Relaxed structures: CdTi2GeO6

In CdTi2GeO6, every Ti atom was replaced by Al or V. Each began in the structure of CdTi2GeO6, and the atoms and the lattice relaxed within its symmetry.

CdAl2GeO6 (R3), held on the lattice of CdTi2GeO6, relaxed in PBE (VASP):
{"group": "R3", "cell": {"a": 5.179, "c": 16.254}, "sites": [["Al", "3a", 0, 0, 0.1702], ["Al", "3a", 0, 0, 0.8488], ["Cd", "3a", 0, 0, 0.3496], ["Ge", "3a", 0, 0, 0.5293], ["O", "9b", 0.005, 0.682, 0.4574], ["O", "9b", 0.0113, 0.3413, 0.91]]}
